Relaxed structures from a DFT study of C on Zr's site in ZrO2 (P42/nmc)

They can include metastable forms and reference structures, such as a clean host or a free molecule. Learned potentials proposed many of the starting structures, and made any amorphous part.

A periodic cell (CO96Zr47, charge +3, atomic moments summing to 0.9 μB), relaxed in r2SCAN:
144
Lattice="0 -7.2017 10.4544 7.2017 -10.8025 0 7.2017 10.8025 0" pbc="T T T"
O 8.111 -6.269 0.2
O 4.494 -2.772 0.238
O 11.726 -2.695 0.244
O 4.49 4.511 0.243
O 8.109 8.046 0.249
O 4.519 -6.368 0.296
O 8.056 -2.7 0.308
O 8.076 0.88 0.278
O 11.726 0.878 0.289
O 8.071 4.458 0.286
O 0.948 0.876 0.429
O 4.423 0.884 0.498
Zr 8.143 -8.024 1.265
Zr 4.542 -4.562 1.313
Zr 8.068 -4.505 1.289
Zr 11.715 -4.505 1.277
Zr 0.934 -0.993 1.335
Zr 4.472 -1.029 1.293
Zr 8.085 -0.912 1.327
Zr 11.733 -0.916 1.325
Zr 8.113 2.673 1.334
Zr 4.483 2.771 1.346
Zr 8.062 6.261 1.32
Zr 11.774 2.636 1.363
O 9.872 -7.78 2.219
O 9.886 -4.523 2.322
O 2.742 -1.205 2.333
O 9.912 -0.913 2.337
O 6.416 -8.317 2.412
O 2.711 -4.513 2.377
O 6.316 -4.513 2.368
O 13.527 -0.874 2.395
O 6.213 -0.733 2.436
O 6.305 2.585 2.408
O 9.931 2.689 2.367
O 6.279 6.256 2.364
O 0.84 -2.789 2.84
O 4.547 -6.364 2.906
O 8.031 -6.263 2.858
O 4.573 -2.789 2.86
O 11.695 -2.704 2.864
O 8.053 -2.616 2.908
O 8.174 0.885 2.878
O 11.71 0.88 2.91
O 8.09 4.45 2.919
O 4.548 4.513 2.904
O 8.306 -10.133 3.132
O 4.283 1.252 3.314
Zr 9.882 -6.243 3.811
Zr 2.686 -2.875 3.795
Zr 2.715 -6.379 3.936
Zr 9.891 -2.678 3.922
Zr 13.474 -2.687 3.889
Zr 6.469 0.904 3.935
Zr 9.96 0.89 3.926
Zr 6.278 -9.888 4.04
Zr 6.31 -6.265 3.964
Zr 6.296 -2.662 3.957
O 1.987 0.166 4.038
Zr 6.305 4.501 3.989
C 3.678 1.478 4.425
O 10.215 -8.259 4.727
O 2.616 -4.595 4.948
O 9.82 -4.465 4.925
O 6.275 -11.767 5.025
O 6.215 -8.034 5.021
O 6.257 -4.471 4.998
O 13.577 -4.442 4.983
O 9.881 -0.884 4.991
O 6.116 2.64 5.047
O 9.9 2.665 5.011
O 6.189 -0.861 5.063
O 1.145 -2.564 5.435
O 4.253 -2.602 5.44
O 4.538 -9.91 5.503
O 8.209 -6.379 5.469
O 11.662 -6.244 5.524
O 8.049 -2.676 5.525
O 11.643 -2.707 5.484
O 4.098 0.817 5.489
O 8.032 0.913 5.477
O 8.011 4.462 5.55
O 4.441 -6.275 5.558
O 7.816 -9.854 5.657
Zr 4.468 -4.473 6.545
Zr 8.111 -4.51 6.547
Zr 0.91 -4.436 6.506
Zr 7.96 -11.674 6.597
Zr 4.472 -8.093 6.57
Zr 7.977 -8.093 6.628
Zr 11.701 -4.459 6.555
Zr 8.121 -0.894 6.559
Zr 11.666 -0.914 6.55
Zr 8.121 2.707 6.597
Zr 11.755 -7.968 6.677
Zr 4.599 -0.976 6.681
O 9.876 -11.657 7.379
O 9.866 -8.101 7.501
O 2.693 -4.395 7.546
O 2.69 -8.068 7.616
O 9.909 -4.585 7.576
O 6.272 -4.463 7.577
O 13.491 -4.513 7.586
O 9.887 -0.913 7.604
O 6.222 -11.706 7.65
O 6.239 -8.089 7.666
O 6.372 -0.929 7.671
O 6.344 2.729 7.66
O 8.048 -13.479 8.06
O 4.468 -9.897 8.102
O 11.712 -6.385 8.149
O 8.046 -6.293 8.124
O 8.129 -2.776 8.127
O 11.674 -2.734 8.115
O 4.513 -2.618 8.086
O 4.551 0.896 8.058
O 8.113 0.903 8.099
O 8.07 -9.918 8.181
O 0.925 -6.258 8.187
O 4.475 -6.248 8.201
Zr 9.916 -9.889 9.104
Zr 2.661 -2.714 9.107
Zr 6.27 -13.533 9.159
Zr 2.693 -9.964 9.167
Zr 6.257 -9.923 9.189
Zr 2.692 -6.34 9.234
Zr 6.277 -6.311 9.217
Zr 9.86 -6.308 9.162
Zr 13.533 -6.318 9.206
Zr 6.33 -2.739 9.178
Zr 9.898 -2.747 9.192
Zr 6.33 0.889 9.195
O 9.909 -11.68 10.095
O 2.68 -4.489 10.14
O 6.335 -15.314 10.227
O 6.274 -11.736 10.225
O 2.705 -8.156 10.216
O 9.874 -8.12 10.165
O 13.555 -8.118 10.241
O 6.258 -4.519 10.231
O 9.883 -4.541 10.215
O 9.901 -0.959 10.217
O 6.31 -0.92 10.23
O 6.246 -8.119 10.252

A periodic cell (CO40Zr19), relaxed in r2SCAN:
60
Lattice="3.6008 7.2017 -5.2272 3.6008 7.2017 5.2272 7.2017 -3.6008 -5.2272" pbc="T T T"
O 9.986 2.844 -8.12
O 8.054 4.485 -7.64
Zr 6.317 4.445 -6.562
Zr 9.761 4.527 -6.575
O 13.635 9.876 -5.561
O 6.39 2.71 -5.492
O 10.079 2.766 -5.523
O 6.211 6.206 -5.511
O 10.099 6.285 -5.467
O 8.078 8.003 -5.091
O 8.259 0.965 -4.98
O 8.204 4.535 -5.037
O 11.864 8.111 -4.971
O 4.578 8.05 -4.751
Zr 4.498 6.096 -4.051
Zr 8.162 -0.844 -3.977
Zr 8.135 9.757 -3.969
Zr 11.757 9.908 -3.957
Zr 4.62 2.588 -3.895
Zr 8.161 2.731 -3.946
Zr 8.022 6.339 -3.821
Zr 11.675 6.436 -3.771
O 6.39 10.229 -3.094
O 2.744 2.607 -3.021
O 6.347 -1.055 -2.887
O 9.947 2.597 -2.927
O 6.369 2.703 -2.887
O 6.253 6.07 -2.94
O 9.938 9.883 -2.891
O 9.878 6.299 -2.834
O 8.138 8.105 -2.551
O 8.23 11.799 -2.452
O 4.59 0.883 -2.398
O 8.073 0.863 -2.381
O 4.469 4.437 -2.438
O 8.162 4.468 -2.364
O 11.74 8.088 -2.373
O 4.768 8.379 -1.921
Zr 6.353 11.724 -1.497
Zr 2.724 0.831 -1.364
Zr 6.292 4.538 -1.354
Zr 9.771 8.103 -1.374
Zr 6.343 0.866 -1.302
Zr 2.74 4.503 -1.277
Zr 9.931 4.518 -1.274
C 5.268 8.704 -0.798
O 6.056 9.676 -0.563
O 2.669 2.649 -0.401
O 6.357 2.658 -0.259
O 10.055 6.326 -0.288
O 6.346 6.097 -0.115
O 7.948 11.482 0.12
O 4.469 4.406 0.167
O 8.28 4.469 0.242
O 8.292 8.086 0.231
O 4.769 8.143 0.293
Zr 4.64 6.137 1.246
Zr 8.11 6.312 1.224
O 6.375 6.4 2.368
O 4.496 8.122 2.902

A periodic cell (CO96Zr47), relaxed in r2SCAN:
144
Lattice="0 -7.2017 10.4544 7.2017 -10.8025 0 7.2017 10.8025 0" pbc="T T T"
O 8.082 -6.267 0.237
O 4.483 -2.686 0.246
O 4.444 0.867 0.159
O 4.481 4.474 0.238
O 8.078 8.018 0.239
O 4.53 -6.31 0.268
O 8.104 -2.704 0.256
O 11.727 -2.721 0.295
O 8.123 0.897 0.265
O 11.731 0.892 0.266
O 8.099 4.469 0.254
O 0.903 0.884 0.486
Zr 8.135 -8.027 1.302
Zr 11.721 -4.558 1.295
Zr 4.504 -4.471 1.28
Zr 8.083 -4.481 1.321
Zr 0.923 -1.029 1.272
Zr 8.053 -0.903 1.301
Zr 11.709 -0.92 1.31
Zr 4.484 2.618 1.304
Zr 8.084 2.677 1.299
Zr 11.701 2.704 1.309
Zr 8.106 6.241 1.318
Zr 4.438 -0.864 1.356
O 9.936 -7.759 2.198
O 2.712 -4.584 2.314
O 6.28 -4.497 2.334
O 2.665 -1.077 2.305
O 6.271 -1.007 2.349
O 9.864 -0.903 2.309
O 9.87 2.686 2.324
O 6.294 2.783 2.343
O 6.316 6.335 2.342
O 6.317 -8.259 2.365
O 9.905 -4.552 2.36
O 13.562 -0.705 2.356
O 4.555 0.91 2.679
O 4.534 -6.395 2.877
O 8.036 -6.296 2.876
O 4.486 -2.757 2.886
O 0.861 -2.726 2.886
O 8.12 -2.747 2.871
O 11.726 -2.622 2.887
O 8.006 0.889 2.87
O 11.596 0.881 2.868
O 8.116 4.516 2.891
O 4.557 4.601 2.897
O 8.329 -9.642 3.335
Zr 9.918 -6.257 3.822
Zr 6.097 -9.937 3.913
Zr 2.731 -6.279 3.914
Zr 6.295 -6.338 3.944
Zr 6.294 -2.712 3.914
Zr 9.908 -2.674 3.905
Zr 2.689 -2.643 3.898
Zr 6.122 0.884 3.886
Zr 9.77 0.893 3.899
Zr 6.331 4.437 3.886
Zr 13.492 -2.78 3.978
C 8.823 -9.323 4.46
O 9.61 -8.353 4.709
O 6.376 -4.556 4.948
O 2.754 -4.484 4.946
O 9.952 -4.46 4.937
O 6.367 -0.891 4.928
O 9.947 -0.899 4.935
O 9.943 2.693 4.937
O 6.392 -11.696 4.962
O 6.404 -8.136 5.012
O 13.363 -4.62 4.967
O 6.314 2.695 4.983
O 2.659 -1.131 5.18
O 4.572 -9.913 5.472
O 8.306 -9.88 5.542
O 11.451 -6.465 5.484
O 4.528 -6.319 5.473
O 8.233 -6.306 5.511
O 0.747 -2.834 5.504
O 4.664 -2.72 5.492
O 8.118 -2.695 5.483
O 11.76 -2.716 5.519
O 4.619 0.878 5.527
O 8.187 0.899 5.509
O 8.136 4.48 5.509
Zr 8.154 -11.88 6.549
Zr 4.466 -8.106 6.514
Zr 11.673 -4.591 6.494
Zr 4.491 -4.502 6.52
Zr 8.101 -4.475 6.502
Zr 4.435 -0.907 6.492
Zr 8.06 -0.899 6.532
Zr 11.713 -0.933 6.55
Zr 8.107 2.664 6.53
Zr 11.786 -8.193 6.583
Zr 0.886 -4.578 6.586
Zr 8.042 -7.979 6.7
O 9.921 -8.088 7.503
O 9.895 -0.917 7.547
O 6.312 -11.724 7.578
O 2.696 -8.113 7.559
O 6.231 -8.074 7.622
O 2.689 -4.529 7.551
O 6.311 -4.535 7.561
O 9.889 -4.549 7.562
O 13.485 -4.496 7.576
O 6.274 -0.926 7.569
O 6.335 2.68 7.605
O 9.898 -11.671 7.676
O 8.123 -13.488 8.083
O 4.491 -9.923 8.083
O 8.07 -9.835 8.106
O 8.084 -6.365 8.133
O 4.473 -6.294 8.062
O 11.739 -6.305 8.108
O 4.475 -2.747 8.088
O 8.095 -2.724 8.097
O 11.683 -2.707 8.106
O 4.49 0.917 8.133
O 8.09 0.87 8.102
O 0.879 -6.301 8.182
Zr 6.284 -13.5 9.135
Zr 2.698 -9.938 9.128
Zr 2.711 -6.318 9.142
Zr 6.241 -6.315 9.15
Zr 9.932 -6.309 9.143
Zr 6.278 -2.732 9.125
Zr 9.894 -2.716 9.133
Zr 6.278 -9.898 9.158
Zr 9.874 -9.925 9.153
Zr 13.488 -6.309 9.213
Zr 2.72 -2.691 9.185
Zr 6.29 0.852 9.159
O 2.635 -4.522 10.141
O 6.328 -15.296 10.194
O 6.288 -11.692 10.18
O 9.912 -11.699 10.232
O 2.623 -8.132 10.155
O 6.32 -8.095 10.203
O 9.939 -8.106 10.153
O 13.516 -8.14 10.199
O 6.277 -4.53 10.184
O 9.938 -4.512 10.17
O 6.272 -0.953 10.181
O 9.917 -0.924 10.165

A periodic cell (CO96Zr47, charge +2), relaxed in r2SCAN:
144
Lattice="0 -7.2017 10.4544 7.2017 -10.8025 0 7.2017 10.8025 0" pbc="T T T"
O 4.421 0.949 0.144
O 8.074 -6.224 0.21
O 4.517 -2.671 0.224
O 8.099 -2.652 0.158
O 8.133 0.882 0.229
O 4.493 4.461 0.22
O 8.138 4.482 0.249
O 8.083 8.001 0.155
O 4.527 -6.3 0.257
O 11.722 -2.69 0.256
O 11.782 0.885 0.263
O 0.867 0.921 0.395
Zr 0.792 -1.004 1.1
Zr 8.151 -7.978 1.243
Zr 4.514 -4.482 1.231
Zr 11.733 -4.563 1.263
Zr 8.104 -4.448 1.288
Zr 8.124 -0.886 1.298
Zr 4.555 -0.78 1.309
Zr 4.465 2.661 1.338
Zr 8.084 2.676 1.297
Zr 11.762 2.69 1.315
Zr 8.128 6.241 1.31
Zr 11.706 -0.896 1.354
O 9.894 -7.911 2.297
O 6.261 -4.409 2.313
O 9.932 -4.367 2.259
O 6.342 -0.994 2.325
O 13.575 -0.716 2.339
O 9.896 2.684 2.331
O 6.301 2.849 2.32
O 6.337 6.362 2.322
O 6.4 -8.284 2.369
O 2.753 -4.495 2.36
O 9.885 -0.898 2.377
O 2.494 -0.486 2.413
O 4.658 0.889 2.65
O 8.075 -6.21 2.831
O 8.117 -2.721 2.841
O 0.967 -2.628 2.775
O 4.399 -2.509 2.82
O 8.044 0.907 2.841
O 4.567 -6.409 2.851
O 11.784 -2.577 2.885
O 11.641 0.894 2.874
O 8.152 4.544 2.878
O 4.51 4.613 2.873
O 8.363 -9.952 3.583
C 2.015 -0.081 3.571
Zr 6.281 -2.671 3.813
Zr 6.181 -9.905 3.932
Zr 2.751 -6.461 3.883
Zr 9.905 -6.378 3.897
Zr 2.723 -2.953 3.923
Zr 9.941 -2.738 3.874
Zr 13.57 -2.733 3.898
Zr 9.808 0.847 3.897
Zr 6.187 0.873 3.916
Zr 6.312 4.457 3.913
Zr 6.322 -6.285 3.966
O 2.341 -0.757 4.615
O 2.837 -4.687 4.949
O 10.026 -4.51 4.925
O 13.575 -4.513 4.936
O 6.103 -4.411 4.898
O 6.37 2.654 4.927
O 6.571 -11.702 4.958
O 6.574 -8.162 4.989
O 6.3 -0.952 4.962
O 9.974 -0.926 4.971
O 9.996 2.616 4.975
O 9.818 -7.906 5.191
O 7.992 -6.093 5.424
O 1.057 -2.878 5.415
O 8.146 -2.705 5.427
O 4.677 -9.941 5.482
O 4.655 -6.409 5.489
O 11.842 -6.341 5.479
O 11.844 -2.693 5.48
O 4.258 -2.631 5.456
O 4.61 0.87 5.496
O 8.163 0.854 5.471
O 8.141 4.413 5.492
Zr 11.635 -8.158 6.479
Zr 8.179 -7.799 6.539
Zr 0.902 -4.65 6.549
Zr 4.516 -4.516 6.484
Zr 11.74 -4.539 6.489
Zr 4.608 -0.881 6.529
Zr 8.156 -0.918 6.501
Zr 11.715 -0.943 6.543
Zr 8.074 -12.01 6.574
Zr 4.528 -8.139 6.575
Zr 8.155 -4.394 6.559
Zr 8.061 2.632 6.553
O 8.124 -9.914 6.665
O 2.741 -1.068 7.404
O 2.706 -4.534 7.548
O 6.342 -4.549 7.54
O 6.29 -11.778 7.601
O 2.721 -8.114 7.598
O 9.933 -4.492 7.554
O 13.524 -4.547 7.57
O 6.365 -0.913 7.579
O 9.926 -0.911 7.578
O 6.267 2.649 7.557
O 9.929 -8.152 7.729
O 6.336 -8.099 7.654
O 8.093 -13.545 8.069
O 8.127 -10.02 8.136
O 4.496 -9.918 8.083
O 0.89 -6.344 8.142
O 4.5 -6.296 8.056
O 8.159 -6.3 8.069
O 11.706 -6.278 8.101
O 4.573 -2.776 8.06
O 8.127 -2.717 8.087
O 11.704 -2.727 8.094
O 4.51 0.795 8.091
O 8.124 0.899 8.062
Zr 6.286 -13.472 9.145
Zr 2.7 -9.912 9.141
Zr 2.721 -6.299 9.14
Zr 6.293 -6.288 9.091
Zr 2.759 -2.699 9.069
Zr 6.322 -2.747 9.147
Zr 9.932 -2.729 9.149
Zr 6.328 0.838 9.1
Zr 6.197 -9.842 9.206
Zr 10.036 -9.835 9.231
Zr 9.958 -6.309 9.174
Zr 13.48 -6.273 9.157
O 9.94 -11.704 10.099
O 2.611 -4.484 10.136
O 6.297 -15.273 10.188
O 6.273 -11.667 10.181
O 13.56 -8.145 10.158
O 6.212 -8.042 10.246
O 6.353 -4.531 10.176
O 9.964 -4.516 10.189
O 6.271 -0.953 10.175
O 9.946 -0.912 10.185
O 2.656 -8.131 10.26
O 9.979 -8.079 10.288

A periodic cell (CO40Zr19, charge +2), relaxed in r2SCAN:
60
Lattice="3.6008 7.2017 -5.2272 3.6008 7.2017 5.2272 7.2017 -3.6008 -5.2272" pbc="T T T"
O 9.973 2.843 -8.039
O 10.024 6.116 -8.017
O 8.102 4.555 -7.624
Zr 6.32 4.374 -6.535
Zr 9.871 4.487 -6.499
O 6.169 6.211 -5.584
O 6.159 2.573 -5.453
O 9.964 2.718 -5.386
O 9.969 6.26 -5.384
O 13.455 9.981 -5.439
O 8.02 7.975 -5.186
O 8.082 4.448 -5.05
O 8.198 0.907 -5.007
O 11.765 8.133 -4.974
Zr 8.146 9.774 -4.056
Zr 4.491 6.193 -4.033
Zr 11.746 9.96 -3.961
Zr 8.231 -0.832 -3.892
Zr 4.482 2.679 -3.89
Zr 8.114 2.677 -3.927
Zr 8.021 6.3 -3.88
Zr 11.658 6.402 -3.864
O 2.662 2.473 -2.978
O 6.232 5.998 -2.957
O 6.433 10.281 -3.037
O 6.296 2.809 -2.885
O 9.938 9.973 -2.876
O 9.83 2.582 -2.802
O 9.89 6.261 -2.799
O 8.222 8.129 -2.717
O 4.661 0.862 -2.535
O 4.371 4.343 -2.459
O 8.019 0.891 -2.395
O 8.156 4.467 -2.393
O 11.732 8.105 -2.401
O 8.186 11.89 -2.318
O 4.8 8.288 -1.869
Zr 6.265 4.381 -1.469
Zr 9.805 8.088 -1.485
Zr 2.749 0.841 -1.43
Zr 6.29 11.701 -1.401
Zr 6.328 0.796 -1.271
Zr 2.694 4.565 -1.255
Zr 9.866 4.574 -1.253
O 6.615 7.497 -0.727
C 5.515 8.451 -0.729
O 2.839 2.716 -0.363
O 5.949 9.71 -0.432
O 6.271 2.595 -0.281
O 9.846 6.39 -0.178
O 7.766 7.979 0.039
O 4.779 4.67 0.14
O 7.894 4.592 0.184
O 7.854 11.568 0.182
O 4.644 8.076 0.347
O 0.959 0.921 0.471
Zr 8.262 6.24 1.393
Zr 4.437 6.223 1.465
O 6.368 6.461 2.15
O 4.428 7.99 2.985

A periodic cell (CO40Zr19, charge +2), relaxed in r2SCAN:
60
Lattice="3.6008 7.2017 -5.2272 3.6008 7.2017 5.2272 7.2017 -3.6008 -5.2272" pbc="T T T"
O 9.883 2.715 -8.058
O 10.088 5.974 -7.955
O 8.039 4.407 -7.641
Zr 6.299 4.351 -6.569
Zr 9.881 4.42 -6.385
O 6.3 6.169 -5.642
O 9.852 2.527 -5.395
O 6.26 2.681 -5.42
O 9.756 6.311 -5.384
O 13.389 9.913 -5.419
O 7.976 0.839 -5.045
O 8.14 4.391 -5.038
O 11.838 7.922 -5.015
O 4.687 8.004 -4.767
O 7.904 8.098 -4.737
Zr 8.165 -0.92 -3.973
Zr 7.994 6.195 -3.994
Zr 8.129 10.029 -4.029
Zr 4.492 2.589 -3.899
Zr 8.094 2.619 -3.911
Zr 4.444 6.136 -3.942
Zr 11.656 9.84 -3.933
Zr 4.675 -1.008 -3.769
Zr 11.486 6.258 -3.797
O 6.248 5.799 -3.064
O 6.337 10.236 -3.082
O 9.871 2.543 -2.779
O 6.268 2.689 -2.816
O 9.813 9.732 -2.839
O 9.684 6.453 -2.733
O 8.02 0.871 -2.414
O 4.372 4.317 -2.419
O 8.153 4.35 -2.438
O 11.667 8.063 -2.409
O 8.181 11.754 -2.419
O 4.58 0.762 -2.21
O 4.699 7.72 -2.041
O 7.729 8.175 -1.977
Zr 6.274 4.332 -1.477
Zr 2.621 4.508 -1.394
Zr 6.299 11.671 -1.407
Zr 2.69 0.848 -1.316
Zr 9.788 4.44 -1.251
C 6.699 8.409 -1.284
Zr 6.368 0.809 -1.247
O 5.817 7.358 -1.175
Zr 9.87 8.014 -1.168
O 6.417 9.48 -0.675
O 2.751 2.739 -0.403
O 6.347 2.565 -0.219
O 9.973 6.144 -0.14
O 4.83 4.649 0.149
O 7.862 4.596 0.169
O 7.856 11.55 0.185
O 8.367 7.952 0.442
O 4.063 8.09 0.474
Zr 4.424 6.307 1.377
O 6.321 6.477 2.06
O 6.224 9.657 2.136
O 4.385 8.093 3.022

A periodic cell (CO40Zr19, charge +4), relaxed in r2SCAN:
60
Lattice="3.6008 7.2017 -5.2272 3.6008 7.2017 5.2272 7.2017 -3.6008 -5.2272" pbc="T T T"
O 9.906 2.801 -8.093
O 10.115 6.103 -7.921
O 8.037 4.507 -7.65
Zr 6.295 4.425 -6.553
Zr 10.01 4.5 -6.42
O 9.963 2.633 -5.462
O 6.264 6.214 -5.546
O 9.822 6.401 -5.352
O 13.436 10.05 -5.449
O 6.293 2.753 -5.331
O 8.208 4.467 -5.073
O 11.95 7.974 -5.056
O 8.088 0.94 -5.049
O 7.909 8.133 -4.766
Zr 8.126 6.233 -4.05
Zr 4.378 6.284 -4.047
Zr 8.075 10.014 -3.956
Zr 8.219 -0.835 -3.943
Zr 8.162 2.736 -3.898
Zr 11.701 9.859 -3.928
Zr 4.614 2.819 -3.801
Zr 11.558 6.338 -3.771
Zr 4.659 -0.983 -3.704
O 2.74 2.647 -3.065
O 6.308 6.377 -2.915
O 6.341 10.244 -2.897
O 9.97 2.727 -2.84
O 6.36 2.804 -2.744
O 9.718 6.608 -2.704
O 9.768 9.706 -2.734
O 8.08 1.02 -2.453
O 4.546 4.542 -2.492
O 8.237 11.856 -2.482
O 8.154 4.554 -2.441
O 11.773 8.157 -2.407
O 4.656 0.864 -2.299
O 4.784 7.81 -2.176
C 5.934 7.177 -1.831
O 7.095 8.1 -1.777
Zr 6.356 11.898 -1.492
Zr 2.791 4.548 -1.379
Zr 2.719 0.904 -1.325
Zr 6.435 0.884 -1.273
Zr 6.37 4.39 -1.285
Zr 9.851 4.654 -1.234
Zr 10.087 8.154 -1.194
O 5.913 6.437 -0.701
O 7.021 8.728 -0.513
O 2.722 2.772 -0.343
O 6.403 2.607 -0.146
O 9.88 6.372 -0.051
O 4.648 4.494 0.144
O 7.847 11.613 0.119
O 7.933 4.614 0.225
O 8.094 8.116 0.246
O 0.975 0.935 0.351
O 4.223 8.213 0.398
Zr 4.545 6.346 1.196
O 6.338 6.588 2.16
O 4.428 8.356 3.011

A periodic cell (CO96Zr47, charge +4), relaxed in r2SCAN:
144
Lattice="0 -7.2017 10.4544 7.2017 -10.8025 0 7.2017 10.8025 0" pbc="T T T"
O 8.149 -6.252 0.21
O 4.499 -2.806 0.218
O 11.745 -2.666 0.222
O 4.458 4.562 0.213
O 8.09 8.062 0.227
O 4.475 -6.364 0.285
O 8 -2.659 0.296
O 8.026 0.88 0.277
O 11.723 0.909 0.256
O 8.052 4.464 0.3
O 0.933 0.915 0.371
O 4.372 0.906 0.534
Zr 4.546 -1.034 1.206
Zr 8.169 -7.993 1.272
Zr 4.479 -4.583 1.307
Zr 8.016 -4.47 1.273
Zr 11.732 -4.451 1.275
Zr 0.785 -0.949 1.252
Zr 8.037 -0.895 1.341
Zr 11.698 -0.892 1.291
Zr 4.417 2.836 1.284
Zr 8.08 6.287 1.285
Zr 11.787 2.644 1.377
Zr 8.063 2.67 1.353
O 9.861 -4.494 2.318
O 2.707 -0.869 2.33
O 9.893 -0.886 2.313
O 9.923 2.699 2.348
O 6.457 -8.302 2.419
O 9.863 -7.81 2.38
O 2.679 -4.587 2.401
O 6.241 -4.395 2.358
O 13.48 -0.868 2.369
O 6.186 -0.675 2.428
O 6.324 6.336 2.352
O 6.115 2.462 2.466
O 7.99 -6.179 2.811
O 0.907 -2.701 2.826
O 4.547 4.597 2.821
O 4.553 -6.383 2.902
O 4.451 -2.661 2.85
O 11.684 -2.708 2.855
O 8.028 -2.585 2.909
O 8.161 0.925 2.897
O 11.732 0.91 2.884
O 8.026 4.339 2.912
O 8.373 -10.291 3.095
C 2.34 -0.098 3.427
O 3.489 0.838 3.428
Zr 9.866 -6.111 3.758
Zr 2.679 -6.4 3.936
Zr 2.663 -2.905 3.916
Zr 13.495 -2.76 3.9
Zr 9.876 -2.636 3.896
Zr 9.988 0.886 3.892
Zr 6.373 -9.925 4.014
Zr 6.3 -6.324 3.962
Zr 6.239 -2.728 3.955
Zr 6.476 0.903 4.01
Zr 6.26 4.451 3.951
O 2.364 -0.831 4.562
O 3.401 1.554 4.646
O 9.845 -4.406 4.937
O 6.319 -11.785 4.963
O 6.255 -8.057 5.03
O 2.681 -4.608 4.987
O 13.422 -4.57 4.972
O 6.318 -4.544 4.996
O 6.176 -0.891 5.037
O 9.879 -0.883 4.977
O 9.902 2.629 5.005
O 6.241 2.705 5.086
O 8.322 -6.441 5.409
O 11.466 -6.383 5.432
O 4.575 -9.938 5.468
O 0.937 -2.772 5.463
O 4.381 -2.724 5.469
O 8.024 -2.698 5.518
O 11.694 -2.713 5.474
O 4.403 0.942 5.487
O 8.01 0.885 5.488
O 8.106 4.464 5.526
O 7.849 -9.867 5.601
O 4.454 -6.328 5.564
Zr 8.035 -11.711 6.469
Zr 8.128 -4.538 6.516
Zr 11.694 -4.505 6.495
Zr 11.713 -0.933 6.538
Zr 4.49 -8.156 6.553
Zr 7.971 -8.131 6.62
Zr 4.491 -4.551 6.593
Zr 0.921 -4.528 6.576
Zr 4.599 -1.026 6.63
Zr 8.137 -0.934 6.563
Zr 8.154 2.695 6.582
Zr 11.841 -7.992 6.685
O 9.912 -8.194 7.34
O 9.899 -11.699 7.391
O 6.287 -11.705 7.594
O 2.719 -8.076 7.622
O 9.916 -4.585 7.565
O 13.483 -4.562 7.582
O 6.323 -4.515 7.597
O 2.708 -4.419 7.595
O 6.364 -0.93 7.647
O 9.918 -0.941 7.592
O 6.234 -8.08 7.678
O 6.397 2.735 7.689
O 4.58 0.895 8.041
O 8.073 -13.501 8.073
O 4.49 -9.926 8.079
O 8.089 -9.89 8.147
O 11.723 -6.38 8.114
O 8.087 -6.341 8.1
O 8.138 -2.763 8.117
O 11.696 -2.753 8.091
O 4.536 -2.643 8.086
O 8.136 0.88 8.083
O 0.948 -6.254 8.178
O 4.487 -6.213 8.241
Zr 6.296 -13.522 9.119
Zr 2.715 -9.957 9.141
Zr 9.943 -9.871 9.05
Zr 9.893 -6.271 9.146
Zr 2.679 -2.67 9.11
Zr 6.292 -9.945 9.158
Zr 6.32 -6.283 9.193
Zr 13.547 -6.268 9.193
Zr 6.346 -2.721 9.169
Zr 9.919 -2.742 9.175
Zr 6.348 0.884 9.166
Zr 2.712 -6.332 9.26
O 9.892 -11.629 10.096
O 9.893 -8.102 10.104
O 6.339 -15.276 10.238
O 6.296 -11.756 10.205
O 2.728 -8.172 10.225
O 6.19 -8.11 10.243
O 13.562 -8.093 10.23
O 2.698 -4.465 10.204
O 9.819 -4.539 10.212
O 6.301 -0.913 10.218
O 9.876 -0.949 10.213
O 6.234 -4.495 10.258

A periodic cell (CO40Zr19, charge +4), relaxed in r2SCAN:
60
Lattice="3.6008 7.2017 -5.2272 3.6008 7.2017 5.2272 7.2017 -3.6008 -5.2272" pbc="T T T"
O 10.031 2.847 -8.027
O 8.036 4.416 -7.683
Zr 6.209 4.413 -6.665
Zr 9.819 4.523 -6.451
O 6.198 2.753 -5.482
O 6.262 6.162 -5.541
O 9.523 6.478 -5.513
O 9.911 2.592 -5.426
O 13.421 9.999 -5.394
O 7.98 0.901 -5.088
O 8.106 4.378 -5.117
O 11.767 8.047 -5.071
O 4.745 8.038 -4.726
O 10.903 4.681 -4.596
O 7.826 8.119 -4.592
Zr 8.003 -0.906 -4.037
Zr 8.18 2.644 -4.002
Zr 4.557 6.125 -3.956
Zr 8.058 6.075 -3.962
Zr 4.512 2.557 -3.895
Zr 11.76 9.928 -3.877
Zr 11.592 6.412 -3.774
O 7.159 8.662 -3.044
O 2.629 2.598 -2.889
O 6.389 2.619 -2.861
O 6.267 6.008 -2.901
O 9.873 9.781 -2.885
O 6.305 -1.046 -2.821
O 9.887 2.617 -2.755
O 9.769 6.51 -2.76
O 8.278 0.615 -2.51
O 4.453 4.317 -2.474
O 8.18 4.434 -2.531
O 7.948 11.476 -2.52
O 11.765 8.2 -2.435
O 4.501 0.909 -2.177
O 7.789 8.069 -2.052
O 4.76 8.448 -1.845
Zr 6.321 4.399 -1.516
Zr 6.462 0.815 -1.436
Zr 2.721 4.521 -1.388
Zr 9.822 4.505 -1.337
Zr 2.658 0.886 -1.193
Zr 9.891 8.113 -1.221
Zr 6.292 11.825 -1.249
C 5.617 8.403 -0.853
O 6.137 9.536 -0.436
O 6.277 2.586 -0.297
O 10.06 6.176 -0.196
O 5.849 7.301 -0.245
O 2.791 2.861 -0.099
O 7.868 4.64 0.11
O 4.871 4.766 0.064
O 7.854 11.575 0.167
O 8.423 7.982 0.406
Zr 4.726 2.97 1.04
Zr 4.427 6.478 1.286
Zr 8.09 6.258 1.398
O 6.237 6.259 2.292
O 4.462 8.095 3.03
